Relaxed structures: ZrTaSi2

In ZrTaSi2, every Si atom was replaced by C or Ge. Each began in the structure of ZrTaSi2, and the atoms and the lattice relaxed within its symmetry.

ZrTaC2 (Pmmm), unstable to distortion according to a learned potential, relaxed in PBE (VASP):
{"group": "Pmmm", "cell": {"a": 3.091, "b": 3.304, "c": 5.004}, "sites": [["C", "1b", 0.5, 0, 0], ["C", "1h", 0.5, 0.5, 0.5], ["Ta", "1e", 0, 0.5, 0], ["Zr", "1c", 0, 0, 0.5]]}

ZrTaGe2 (Pmmm), held on the lattice of ZrTaSi2, relaxed in PBE (VASP):
{"group": "Pmmm", "cell": {"a": 3.741, "b": 3.806, "c": 4.762}, "sites": [["Ge", "1f", 0.5, 0.5, 0], ["Ge", "1g", 0, 0.5, 0.5], ["Ta", "1d", 0.5, 0, 0.5], ["Zr", "1a", 0, 0, 0]]}
